Trigonal NaAuF6 from first principles

This crystal was modelled from RbAuF6 (R-3) by replacing Rb by Na.

Method
Our DFT code relaxed the cell in r2SCAN, with our DFT code's soft PAW datasets, plane waves to 500 eV, Gaussian smearing of 0.02 eV. That geometry also served for the hybrid HSE06 (our DFT code). A copy was also relaxed with PBEsol (our DFT code).

Computing times, on virtual CPUs of a shared AMD EPYC server
Method | k-points | One run
r2SCAN (our DFT code) | 5×5×5 | 15 s on 1 CPU
PBEsol (our DFT code) | 5×5×5 | 16 s on 1 CPU
r2SCAN+D3(BJ)-ATM (our DFT code) | 5×5×5 | 9.5 s on 1 CPU
RS-DDH (VASP) | 3×3×3 | not given
HSE06 (our DFT code) | 3×3×3 | 21 s on 1 CPU
HSE06+BSE (VASP) | 6×6×6 | not given
One run is the wall time to compute the 8-atom cell from scratch, at fixed geometry with those k-points, plus any analysis of its bands, orbitals and charges, which differs between methods. One run of RS-DDH (VASP) leaves out the run for its permittivity. The time of a method with +BSE in its name includes its semilocal bands and screening, but not the run whose gap it borrows.

A machine-learned potential finds that this structure, once disturbed, distorts and gains at least 16 meV per atom.

Structure
{"space_group": "R-3 (No. 148, hexagonal axes)", "abc_angstrom": [7.297, 7.297, 6.771], "angles": [90, 90, 120], "sites": [["F", "18f", 0.2295, 0.0624, 0.3251], ["Na", "3a", 0, 0, 0], ["Au", "3b", 0, 0, 0.5]]}

Au has 6 F at 1.91 Å.

Stability
At 0 K, r2SCAN finds it unstable, with imaginary vibration at the zone centre (down to 55i cm⁻¹), though local-orbital vdW-DF-C09 in the program SIESTA finds no imaginary vibration at the zone centre.

Properties
Band gap (eV): r2SCAN gives 2.63, HSE06 gives 4.26, PBEsol gives 2.20
Formation energy (eV/atom): r2SCAN gives −1.600, PBEsol gives −1.458
Volume per atom (Å³): r2SCAN gives 13.01, PBEsol gives 13.79
Harmonic-mean hole mass (m_e): r2SCAN gives 3.79, PBEsol gives 4.38
Mean electronic permittivity: r2SCAN gives 2.70, PBEsol gives 2.71
Highest TO phonon at Γ (cm⁻¹): r2SCAN gives 625, PBEsol gives 618

In r2SCAN the gap is indirect; the valence edge is mainly F p and Au d; the conduction edge is mainly F p and Au d. The hybrid RS-DDH in the program VASP disagrees on the band gap, giving 6.10 eV. Excitons were added by the Bethe-Salpeter equation (HSE06+BSE, in VASP), on r2SCAN bands moved rigidly to the gap of HSE06. In tests, such excitons' binding energies lay 10 to 90% above those of published calculations. The ions are held still. In a polar crystal their screening weakens the real binding, at times severalfold if it is well under 1 eV. HSE06's gap is often 1 to 3 eV too narrow in a wide-gap crystal, and about 1 eV in a thin film, which puts the excitons too low by as much, and an index up to 15% too high. In HSE06+BSE, the lowest direct exciton's binding energy is 3.87 eV and the lowest bright exciton's energy is 3.38 eV. The binding energy counts from the smallest direct gap, and that exciton is dark or weak.